Computed properties of CaMgAu2Si2 (P-3m1)

This crystal was derived from CaMgPd2Si2 (P-3m1) by replacing Pd by Au.

Structure relaxed by r2SCAN in the program VASP. Relaxed separately: PBEsol (VASP) and the machine-learned potential PET-OMat-S.

Computing times, on virtual CPUs of a shared Intel Xeon server
Method | k-points | One run
r2SCAN (VASP) | 10×10×5 | not given
r2SCAN (GPAW) | 10×10×5 | 1.8 min on 6 CPUs
PBEsol (VASP) | 10×10×5 | not given
r2SCAN+rVV10 (VASP) | 10×10×5 | not given
mBEEF (VASP) | 10×10×5 | not given
PET-OMat-S | n/a | under 1 s on 1 CPU
One run is the wall time to compute the 6-atom cell from scratch, at fixed geometry with those k-points, plus any analysis of its bands, orbitals and charges, which differs between methods.

The density of states is a broadened average over interpolated bands, and can be 20% or more from the value at the Fermi level itself.

data_CaMgAu2Si2
_symmetry_space_group_name_H-M 'P-3m1'
_symmetry_Int_Tables_number 164
_cell_length_a 4.3
_cell_length_b 4.3
_cell_length_c 7.161
_cell_angle_alpha 90
_cell_angle_beta 90
_cell_angle_gamma 120
loop_
_atom_site_label
_atom_site_fract_x
_atom_site_fract_y
_atom_site_fract_z
Mg1 0 0 0.5
Si1 0.6667 0.3333 0.2759
Ca1 0 0 0
Au1 0.3333 0.6667 0.2994

At 0 K, PET-OMat-S finds no imaginary vibration in a supercell of 24 atoms.

Formation energy (eV/atom): r2SCAN gives −0.514, PBEsol gives −0.531, PET-OMat-S gives −0.482
Volume per atom (Å³): r2SCAN gives 19.12, PBEsol gives 18.64, PET-OMat-S gives 19.40
Bulk modulus (GPa): PET-OMat-S gives 72
Density of states at E_F (states/eV per atom): r2SCAN gives 0.32, PBEsol gives 0.32

It has no band gap in r2SCAN, and the states at the Fermi level are mainly Si p and Au d.